Relaxed structures: PdAg4Zn5

Films of PdAg4Zn5 were cut with (110) or (101) faces. Each has the bulk's composition, and bare surfaces. Indices refer to the conventional cell of the ordered crystal (P4/mmm). On the cubic axes of the simpler crystal in which Pd and Ag aren't told apart, (110) is of the type {110} and (101) is of the type {510}. The in-plane lattice was held at the bulk's, and all atoms relaxed.

The (110) surface of PdAg4Zn5 (P4/mmm), 8.8 Å film, relaxed in r2SCAN:
40
Lattice="15.5574 0 0 0 4.4183 0 0 0 19.5842" pbc="T T F"
Ag 6.225 2.209 6.115
Ag 9.332 2.209 6.115
Zn 7.779 0 6.397
Zn 1.42 0 6.549
Zn 4.758 0 6.49
Zn 10.799 0 6.49
Zn 14.138 0 6.549
Ag 3.037 2.209 6.494
Ag 12.521 2.209 6.494
Pd 0 2.209 6.686
Zn 7.779 2.209 8.284
Zn 4.821 2.209 8.445
Zn 10.737 2.209 8.445
Zn 1.518 2.209 8.709
Zn 14.039 2.209 8.709
Pd 0 0 8.79
Ag 3.222 0 8.794
Ag 12.335 0 8.794
Ag 6.315 0 8.868
Ag 9.242 0 8.868
Ag 6.315 2.209 10.717
Ag 9.242 2.209 10.717
Pd 0 2.209 10.794
Ag 3.222 2.209 10.79
Ag 12.335 2.209 10.79
Zn 1.518 0 10.875
Zn 14.039 0 10.875
Zn 4.821 0 11.139
Zn 10.737 0 11.139
Zn 7.779 0 11.3
Pd 0 0 12.898
Zn 1.42 2.209 13.035
Zn 14.138 2.209 13.035
Ag 3.037 0 13.09
Ag 12.521 0 13.09
Zn 4.758 2.209 13.094
Zn 10.799 2.209 13.094
Zn 7.779 2.209 13.187
Ag 6.225 0 13.469
Ag 9.332 0 13.469

The (110) surface of PdAg4Zn5 (P4/mmm), 8.8 Å film, relaxed in PBEsol:
40
Lattice="15.4262 0 0 0 4.39 0 0 0 19.5842" pbc="T T F"
Ag 6.168 2.195 6.199
Ag 9.259 2.195 6.199
Zn 7.713 0 6.426
Zn 1.419 0 6.547
Zn 4.691 0 6.5
Zn 10.735 0 6.5
Zn 14.008 0 6.547
Ag 3.013 2.195 6.514
Ag 12.413 2.195 6.514
Pd 0 2.195 6.697
Zn 7.713 2.195 8.352
Zn 4.749 2.195 8.492
Zn 10.678 2.195 8.492
Zn 1.508 2.195 8.715
Zn 13.918 2.195 8.715
Pd 0 0 8.786
Ag 3.169 0 8.789
Ag 12.257 0 8.789
Ag 6.248 0 8.856
Ag 9.178 0 8.856
Ag 6.248 2.195 10.728
Ag 9.178 2.195 10.728
Pd 0 2.195 10.798
Ag 3.169 2.195 10.795
Ag 12.257 2.195 10.795
Zn 1.508 0 10.87
Zn 13.918 0 10.87
Zn 4.749 0 11.093
Zn 10.678 0 11.093
Zn 7.713 0 11.232
Pd 0 0 12.888
Zn 1.419 2.195 13.037
Zn 14.008 2.195 13.037
Ag 3.013 0 13.071
Ag 12.413 0 13.071
Zn 4.691 2.195 13.085
Zn 10.735 2.195 13.085
Zn 7.713 2.195 13.159
Ag 6.168 0 13.385
Ag 9.259 0 13.385

The (101) surface of PdAg4Zn5 (P4/mmm), 9.1 Å film, relaxed in PBEsol:
30
Lattice="15.7354 0 0 0 3.1042 0 0 0 21.5671" pbc="T T F"
Zn 0.698 1.552 6.668
Ag 9.258 0 6.796
Ag 12.133 0 7.187
Zn 4.259 1.552 7.288
Zn 7.241 1.552 7.402
Pd 14.856 0 7.827
Ag 2.295 0 8.125
Zn 10.463 1.552 8.551
Ag 5.674 0 8.858
Zn 13.228 1.552 9.087
Zn 0.384 1.552 9.437
Ag 8.515 0 9.659
Zn 3.704 1.552 9.981
Ag 11.475 0 10.52
Pd 14.512 0 10.784
Zn 6.644 1.552 10.784
Ag 1.813 0 11.047
Zn 9.583 1.552 11.586
Ag 4.773 0 11.909
Zn 12.904 1.552 12.13
Zn 0.06 1.552 12.48
Ag 7.614 0 12.709
Zn 2.825 1.552 13.016
Ag 10.993 0 13.442
Pd 14.167 0 13.74
Zn 6.047 1.552 14.165
Zn 9.029 1.552 14.279
Ag 1.155 0 14.38
Ag 4.03 0 14.771
Zn 12.59 1.552 14.899
